Relaxed structures: HfTiSi2

Films of HfTiSi2 were cut with (010) or (110) faces. Each has the bulk's composition, and bare surfaces. Indices refer to the conventional cell of the ordered crystal (Pmc21). The in-plane lattice was held at the bulk's, and all atoms relaxed.

The (110) surface of HfTiSi2 (Pmc21), 9.0 Å film, relaxed in PBEsol (VASP):
24
Lattice="6.6725 0 0 0 6.2941 0 0 0 21.2461" pbc="T T F"
Hf 1.206 3.567 6.76
Ti 2.124 0.437 6.885
Si 6.296 1.592 7.153
Si 3.631 4.747 7.21
Si 3.282 2.501 7.807
Si 0.134 5.629 7.853
Hf 4.493 0.413 8.785
Ti 5.517 3.591 8.777
Hf 1.195 1.494 9.444
Ti 2.131 4.621 9.499
Si 3.622 2.62 10.28
Si 6.404 5.713 10.272
Si 3.068 0.383 10.975
Si 0.286 3.476 10.966
Ti 5.467 1.475 11.747
Hf 4.531 4.601 11.802
Ti 2.181 2.505 12.469
Hf 1.156 5.683 12.461
Si 3.47 0.466 13.393
Si 6.618 3.595 13.439
Si 0.295 1.349 14.036
Si 2.96 4.503 14.093
Ti 5.46 5.659 14.361
Hf 4.542 2.529 14.487
